Relaxed structures: Ga2SeS

Sheets with different numbers of (0001) layers were taken from layered Ga2SeS, stacked as in the bulk. Each sheet stands free in vacuum, and its atoms and in-plane lattice relaxed.

A sheet of Ga2SeS (P-3m1), 4 layers, relaxed in PBE+D3(BJ) (Quantum ESPRESSO):
16
Lattice="3.6793 0 0 -1.8397 3.1864 0 0 0 41.2201" pbc="T T F"
Se 1.84 1.062 6.516
Ga 0 2.124 7.741
Ga 0 2.124 10.187
S 1.84 1.062 11.234
S 0 2.124 14.32
Ga 1.84 1.062 15.367
Ga 1.84 1.062 17.811
Se 0 2.124 19.032
Se 1.84 1.062 22.188
Ga 0 2.124 23.409
Ga 0 2.124 25.853
S 1.84 1.062 26.9
S 0 2.124 29.986
Ga 1.84 1.062 31.033
Ga 1.84 1.062 33.479
Se 0 2.124 34.704
